Relaxed structures: Cd2Mg2SeTe3

In Cd2Mg2SeTe3, every Cd atom was replaced by Be or Zn. Each began in the structure of Cd2Mg2SeTe3, and the atoms and the lattice relaxed within its symmetry.

Cd2Mg2SeTe3 (R3m), relaxed in optB86b-vdW (VASP):
{"group": "R3m", "cell": {"a": 4.516, "c": 44.325}, "sites": [["Cd", "3a", 0, 0, 0.005], ["Cd", "3a", 0, 0, 0.251], ["Mg", "3a", 0, 0, 0.4977], ["Mg", "3a", 0, 0, 0.7461], ["Se", "3a", 0, 0, 0.0653], ["Te", "3a", 0, 0, 0.3148], ["Te", "3a", 0, 0, 0.5608], ["Te", "3a", 0, 0, 0.8094]]}

Cd2Mg2SeTe3 (R3m), relaxed in MS1 (VASP):
{"group": "R3m", "cell": {"a": 4.522, "c": 44.4}, "sites": [["Cd", "3a", 0, 0, 0.749], ["Cd", "3a", 0, 0, 0.9956], ["Mg", "3a", 0, 0, 0.2539], ["Mg", "3a", 0, 0, 0.502], ["Se", "3a", 0, 0, 0.9353], ["Te", "3a", 0, 0, 0.1905], ["Te", "3a", 0, 0, 0.4386], ["Te", "3a", 0, 0, 0.6853]]}

Cd2Mg2SeTe3 (R3m), relaxed in vdW-DF-cx (SIESTA):
{"group": "R3m", "cell": {"a": 4.537, "c": 44.472}, "sites": [["Cd", "3a", 0, 0, 0.0046], ["Cd", "3a", 0, 0, 0.2512], ["Mg", "3a", 0, 0, 0.498], ["Mg", "3a", 0, 0, 0.7458], ["Se", "3a", 0, 0, 0.0648], ["Te", "3a", 0, 0, 0.3149], ["Te", "3a", 0, 0, 0.5613], ["Te", "3a", 0, 0, 0.8094]]}

Be2Mg2SeTe3 (R3m), relaxed in PBEsol (our DFT code):
{"group": "R3m", "cell": {"a": 4.138, "c": 41.58}, "sites": [["Be", "3a", 0, 0, 0], ["Be", "3a", 0, 0, 0.2565], ["Mg", "3a", 0, 0, 0.5046], ["Mg", "3a", 0, 0, 0.7415], ["Se", "3a", 0, 0, 0.0532], ["Te", "3a", 0, 0, 0.3148], ["Te", "3a", 0, 0, 0.5716], ["Te", "3a", 0, 0, 0.8079]]}

Be2Mg2SeTe3 (R3m), relaxed in optB86b-vdW (VASP):
{"group": "R3m", "cell": {"a": 4.169, "c": 41.752}, "sites": [["Be", "3a", 0, 0, 0.0002], ["Be", "3a", 0, 0, 0.2563], ["Mg", "3a", 0, 0, 0.5043], ["Mg", "3a", 0, 0, 0.7416], ["Se", "3a", 0, 0, 0.0537], ["Te", "3a", 0, 0, 0.3148], ["Te", "3a", 0, 0, 0.5712], ["Te", "3a", 0, 0, 0.808]]}

Be2Mg2SeTe3 (R3m), relaxed in MS1 (VASP):
{"group": "R3m", "cell": {"a": 4.179, "c": 41.806}, "sites": [["Be", "3a", 0, 0, 0.0004], ["Be", "3a", 0, 0, 0.2564], ["Mg", "3a", 0, 0, 0.5041], ["Mg", "3a", 0, 0, 0.7414], ["Se", "3a", 0, 0, 0.0536], ["Te", "3a", 0, 0, 0.3148], ["Te", "3a", 0, 0, 0.5712], ["Te", "3a", 0, 0, 0.808]]}

Be2Mg2SeTe3 (R3m), relaxed in HSE06 (our DFT code):
{"group": "R3m", "cell": {"a": 4.161, "c": 41.656}, "sites": [["Be", "3a", 0, 0, 0.0003], ["Be", "3a", 0, 0, 0.2564], ["Mg", "3a", 0, 0, 0.5042], ["Mg", "3a", 0, 0, 0.7415], ["Se", "3a", 0, 0, 0.0535], ["Te", "3a", 0, 0, 0.3148], ["Te", "3a", 0, 0, 0.5713], ["Te", "3a", 0, 0, 0.808]]}

Zn2Mg2SeTe3 (R3m), relaxed in r2SCAN (our DFT code):
{"group": "R3m", "cell": {"a": 4.353, "c": 42.86}, "sites": [["Mg", "3a", 0, 0, 0.5008], ["Mg", "3a", 0, 0, 0.7436], ["Se", "3a", 0, 0, 0.0597], ["Te", "3a", 0, 0, 0.3152], ["Te", "3a", 0, 0, 0.5662], ["Te", "3a", 0, 0, 0.8089], ["Zn", "3a", 0, 0, 0.0022], ["Zn", "3a", 0, 0, 0.2534]]}

Zn2Mg2SeTe3 (R3m), relaxed in PBEsol (our DFT code):
{"group": "R3m", "cell": {"a": 4.327, "c": 42.662}, "sites": [["Mg", "3a", 0, 0, 0.2566], ["Mg", "3a", 0, 0, 0.4989], ["Se", "3a", 0, 0, 0.9406], ["Te", "3a", 0, 0, 0.1912], ["Te", "3a", 0, 0, 0.4334], ["Te", "3a", 0, 0, 0.6849], ["Zn", "3a", 0, 0, 0.7465], ["Zn", "3a", 0, 0, 0.998]]}

Zn2Mg2SeTe3 (R3m), relaxed in optB86b-vdW (VASP):
{"group": "R3m", "cell": {"a": 4.359, "c": 42.911}, "sites": [["Mg", "3a", 0, 0, 0.2563], ["Mg", "3a", 0, 0, 0.4992], ["Se", "3a", 0, 0, 0.94], ["Te", "3a", 0, 0, 0.1911], ["Te", "3a", 0, 0, 0.4339], ["Te", "3a", 0, 0, 0.6849], ["Zn", "3a", 0, 0, 0.7467], ["Zn", "3a", 0, 0, 0.9978]]}

Zn2Mg2SeTe3 (R3m), relaxed in MS1 (VASP):
{"group": "R3m", "cell": {"a": 4.358, "c": 42.981}, "sites": [["Mg", "3a", 0, 0, 0.5011], ["Mg", "3a", 0, 0, 0.7435], ["Se", "3a", 0, 0, 0.0592], ["Te", "3a", 0, 0, 0.3151], ["Te", "3a", 0, 0, 0.5667], ["Te", "3a", 0, 0, 0.809], ["Zn", "3a", 0, 0, 0.0013], ["Zn", "3a", 0, 0, 0.2541]]}

Zn2Mg2SeTe3 (R3m), relaxed in vdW-DF-cx (SIESTA):
{"group": "R3m", "cell": {"a": 4.399, "c": 43.163}, "sites": [["Mg", "3a", 0, 0, 0.5007], ["Mg", "3a", 0, 0, 0.7436], ["Se", "3a", 0, 0, 0.0601], ["Te", "3a", 0, 0, 0.3152], ["Te", "3a", 0, 0, 0.566], ["Te", "3a", 0, 0, 0.8089], ["Zn", "3a", 0, 0, 0.0022], ["Zn", "3a", 0, 0, 0.2532]]}

Zn2Mg2SeTe3 (R3m), held on the lattice of Cd2Mg2SeTe3, relaxed in r2SCAN (our DFT code):
{"group": "R3m", "cell": {"a": 4.517, "c": 44.353}, "sites": [["Mg", "3a", 0, 0, 0.2564], ["Mg", "3a", 0, 0, 0.4995], ["Se", "3a", 0, 0, 0.9408], ["Te", "3a", 0, 0, 0.1907], ["Te", "3a", 0, 0, 0.4335], ["Te", "3a", 0, 0, 0.6848], ["Zn", "3a", 0, 0, 0.7464], ["Zn", "3a", 0, 0, 0.9978]]}

Zn2Mg2SeTe3 (R3m), held on the lattice of Cd2Mg2SeTe3, relaxed in PBEsol (our DFT code):
{"group": "R3m", "cell": {"a": 4.49, "c": 43.959}, "sites": [["Mg", "3a", 0, 0, 0.2566], ["Mg", "3a", 0, 0, 0.4992], ["Se", "3a", 0, 0, 0.941], ["Te", "3a", 0, 0, 0.1908], ["Te", "3a", 0, 0, 0.4331], ["Te", "3a", 0, 0, 0.6848], ["Zn", "3a", 0, 0, 0.7463], ["Zn", "3a", 0, 0, 0.9981]]}

Zn2Mg2SeTe3 (R3m), held on the lattice of Cd2Mg2SeTe3, relaxed in optB86b-vdW (VASP):
{"group": "R3m", "cell": {"a": 4.516, "c": 44.325}, "sites": [["Mg", "3a", 0, 0, 0.5005], ["Mg", "3a", 0, 0, 0.7437], ["Se", "3a", 0, 0, 0.0596], ["Te", "3a", 0, 0, 0.3151], ["Te", "3a", 0, 0, 0.5662], ["Te", "3a", 0, 0, 0.8093], ["Zn", "3a", 0, 0, 0.0021], ["Zn", "3a", 0, 0, 0.2534]]}

Zn2Mg2SeTe3 (R3m), held on the lattice of Cd2Mg2SeTe3, relaxed in MS1 (VASP):
{"group": "R3m", "cell": {"a": 4.522, "c": 44.399}, "sites": [["Mg", "3a", 0, 0, 0.2563], ["Mg", "3a", 0, 0, 0.4993], ["Se", "3a", 0, 0, 0.9407], ["Te", "3a", 0, 0, 0.1905], ["Te", "3a", 0, 0, 0.4334], ["Te", "3a", 0, 0, 0.685], ["Zn", "3a", 0, 0, 0.7466], ["Zn", "3a", 0, 0, 0.9982]]}

Zn2Mg2SeTe3 (R3m), held on the lattice of Cd2Mg2SeTe3, relaxed in HSE06 (our DFT code):
{"group": "R3m", "cell": {"a": 4.521, "c": 44.356}, "sites": [["Mg", "3a", 0, 0, 0.5004], ["Mg", "3a", 0, 0, 0.7439], ["Se", "3a", 0, 0, 0.0596], ["Te", "3a", 0, 0, 0.3152], ["Te", "3a", 0, 0, 0.5661], ["Te", "3a", 0, 0, 0.8094], ["Zn", "3a", 0, 0, 0.0023], ["Zn", "3a", 0, 0, 0.2533]]}
